Tetragonal V4OsSb2 from first principles

The starting structure is that of Ti4NiBi2 (I4/mcm), with Ti replaced by V, Bi replaced by Sb, and Ni replaced by Os.

VASP relaxed the atoms and the lattice in PBE, with PBE PAW potentials (V_pv, Sb, Os), a 520 eV cutoff, Gaussian smearing of 0.1 eV and 6×6×6 k-points along the computed cell's own vectors. The spins are collinear and spin–orbit coupling is left out, so no moment has an orbital part. An atom's moment is the part within a sphere round it, so the atoms' moments needn't add up to the cell's. In a test, such moments on V to Ni lay typically 0.2 to 0.4 μB from measured ordered moments. In a test, a search of spin orders like the one below ended with antiparallel spins for three in four known antiferromagnets, and with parallel ones for seven in eight ferromagnets.

Computing times, on virtual CPUs of a shared Intel Xeon server
Method | k-points | Work | Runs | Total CPU time
PBE (VASP) | 6×6×6 | 1 cell of 14 atoms, relaxed | 8 | 9.4 h
A total includes any relaxation, mostly from another method's geometry, and further runs for band edges, spin states, other properties or references, whose cells and meshes can differ.

The PBE formation energy is against the pure elements, each relaxed by the same method, and has no fitted corrections. In a test on known compounds, such values lay typically 0.05 eV per atom from measured enthalpies, and over 0.18 in one case of ten. It doesn't show whether the crystal is stable against other compounds.

The crystal is tetragonal (I4/mcm). Its 14-atom cell in extended XYZ format, in Å:
14
Lattice="-5.0334 5.0334 2.4081 5.0334 -5.0334 2.4081 5.0334 5.0334 -2.4081" pbc="T T T"
V 4.166 2.88 2.408
V -2.88 4.166 2.408
V 2.153 0.868 2.408
V -0.868 2.153 2.408
V 7.913 0.868 0
V 0.868 2.153 0
V 5.901 2.88 0
V 2.88 4.166 0
Sb 1.444 3.59 2.408
Sb 3.59 1.444 0
Sb 3.59 -1.444 2.408
Sb 1.444 6.477 0
Os 0 0 3.612
Os 0 0 1.204

Spin moments in μB, in the same order of atoms:
PBE: 0.68 0.68 −0.68 −0.68 0.68 0.68 −0.68 −0.68 0.00 0.00 0.00 0.00 0.00 0.00

Net spin moment of the 14-atom cell: PBE gives 0.00 μB
Formation energy: PBE gives −0.021 eV/atom
Volume: PBE gives 17.43 Å³ per atom

In PBE the state given has antiparallel spins that cancel, and no gap or one of under 0.1 eV. Its spins started with sizes of 2.5 μB on V. The crystal was first relaxed from a start with parallel spins, and two other patterns of signs were then tried at that geometry. The lower lay 1 meV per atom of V below the first state, so it was relaxed in its turn and is the one given. The first had no atom with a moment of 0.1 μB or more, with a net moment of 0.00 μB for this cell. So small a difference leaves the true order open. The relaxation kept the symmetry of the atoms and their starting spins. Any distortions of under 0.02 Å were then averaged out.